Monoclinic Ba2AcLaO4I2 from first principles

Ba2AcLaO4I2 was built from BaAcO2I (I4mm) by replacing 50% of the Ac by La in an ordered pattern, then rearranging the Ba and Ac atoms into a pattern of space group Cm.

How was it computed?
VASP relaxed the cell in HSE06, with PBE PAW potentials (O, I_GW, Ba_sv_GW, La, Ac), a 520 eV cutoff, Gaussian smearing of 0.02 eV, 25% exact exchange screened at 0.2 1/Å, and energies, forces and stresses corrected to twice the k-points along each axis by r2SCAN's change. A copy was also relaxed with r2SCAN (VASP).

Computing times, on virtual CPUs of a shared AMD EPYC server
Method | k-points | One run
HSE06 (VASP) | 2×2×2 | 19 min on 16 CPUs
r2SCAN (VASP) | 3×3×3 | 5.5 min on 16 CPUs
MS0 (VASP) | 3×3×3 | 8.9 min on 6 CPUs
HSE03 (VASP) | 2×2×2 | 8.9 min on 16 CPUs
One run is the wall time to compute the 20-atom cell from scratch, at fixed geometry with those k-points, plus any analysis of its bands, orbitals and charges, which differs between methods. Semilocal runs correct the energies, forces and stresses of HSE06 (VASP) for a coarse k-mesh, and a single run's time leaves them out.

Spin-orbit coupling is left out of the properties listed below, though the crystal holds Ac and I. The formation energy's elemental references include the I2 molecule. The HSE06 k-mesh is coarse, which can put its gap about 0.1 eV off.

What does the calculation predict?
Band gap (eV): HSE06 gives 4.61, r2SCAN gives 3.89
Formation energy (eV/atom): HSE06 gives −2.975, r2SCAN gives −3.145
Volume per atom (Å³): HSE06 gives 27.13, r2SCAN gives 26.95

In HSE06 the gap is indirect.

What is known of its stability?
At 0 K, the machine-learned potential MACE-MPA-0 finds no imaginary vibration at the zone centre. In HSE06 another ordering, of space group Pm, lies 6 meV/atom lower.

Where are the atoms?
data_Ba2AcLaO4I2
_symmetry_space_group_name_H-M 'Cm'
_symmetry_Int_Tables_number 8
_cell_length_a 12.304
_cell_length_b 12.254
_cell_length_c 7.81
_cell_angle_alpha 90
_cell_angle_beta 112.86
_cell_angle_gamma 90
loop_
_atom_site_label
_atom_site_fract_x
_atom_site_fract_y
_atom_site_fract_z
O1 0.3446 0.1269 0.8283
O2 0.3242 0.3738 0.801
O3 0.0753 0.3805 0.8137
O4 0.0714 0.1342 0.8161
I1 0.3371 0 0.3293
I2 0.8251 0 0.3247
I3 0.0821 0.2555 0.3322
Ba1 0.2493 0.2494 0.9987
Ba2 0.9981 0 0.9944
Ac1 0.4956 0 0.9803
La1 0.4212 0.2519 0.6815
Ba3 0.1614 0 0.6527
Ac2 0.6672 0 0.6587